Relaxed structures: BaAg2Ga

In BaAg2Ga, every Ga atom was replaced by Al, In or Pb. Each began in the structure of BaAg2Ga, and the atoms and the lattice relaxed within its symmetry.

BaAg2Pb (R-3m), held on the lattice of BaAg2Ga, relaxed in PBEsol (VASP):
{"group": "R-3m", "cell": {"a": 4.571, "c": 17.075}, "sites": [["Ag", "6c", 0, 0, 0.212], ["Ba", "3a", 0, 0, 0], ["Pb", "3b", 0, 0, 0.5]]}
